Computed properties of MgSnZn2O4 (Pm)

This crystal was built from CdZnO2 (Pmc21; itself made from ZnO by substitution) by making a 1 + 1 superlattice of Cd and Mg (001) planes (on the ordered crystal's own axes), then replacing Cd by Sn.

We optimised the atoms and lattice with plane-wave PBEsol in VASP, keeping the symmetry. We then ran the hybrid HSE06@PBE (GPAW) on the result. For comparison we relaxed it with the machine-learned potential MACE-MPA-0.

Computing times, on virtual CPUs of a shared server
Method | k-points | One run
PBEsol (VASP) | 7×11×6 | not given
HSE06@PBE (GPAW) | 4×6×3 | 8.1 min on 6 CPUs
MACE-MPA-0 | n/a | under 1 s on 1 CPU
One run is the wall time to compute the 8-atom cell from scratch, at fixed geometry with those k-points, plus any analysis of its bands, orbitals and charges, which differs between methods.

data_MgSnZn2O4
_symmetry_space_group_name_H-M 'Pm'
_symmetry_Int_Tables_number 6
_cell_length_a 5.47
_cell_length_b 3.326
_cell_length_c 5.897
_cell_angle_alpha 90
_cell_angle_beta 94.06
_cell_angle_gamma 90
loop_
_atom_site_label
_atom_site_fract_x
_atom_site_fract_y
_atom_site_fract_z
O1 0.1445 0.5 0.1785
O2 0.6692 0 0.2786
O3 0.9569 0 0.6758
O4 0.6246 0.5 0.8599
Zn1 0.5068 0.5 0.1667
Zn2 0.9989 0.5 0.8647
Mg1 0.0313 0 0.3391
Sn1 0.5465 0 0.6368

Mg has 4 O at 1.99 to 2.05 Å; Zn has 4 O at 1.96 to 2.05 Å; Sn has 4 O at 2.14 to 2.26 Å.

Property | Method and value
Band gap (eV) | PBEsol gives 1.08, HSE06@PBE gives 1.91
Formation energy (eV/atom) | PBEsol gives −1.645, MACE-MPA-0 gives −1.692
Volume per atom (Å³) | PBEsol gives 13.38, MACE-MPA-0 gives 14.11
Bulk modulus (GPa) | MACE-MPA-0 gives 75
Harmonic-mean electron mass (m_e) | PBEsol gives 0.397

In PBEsol the gap is indirect; the valence edge is mainly O p and Sn s.

At 0 K, MACE-MPA-0 finds no imaginary vibration in a supercell of 16 atoms.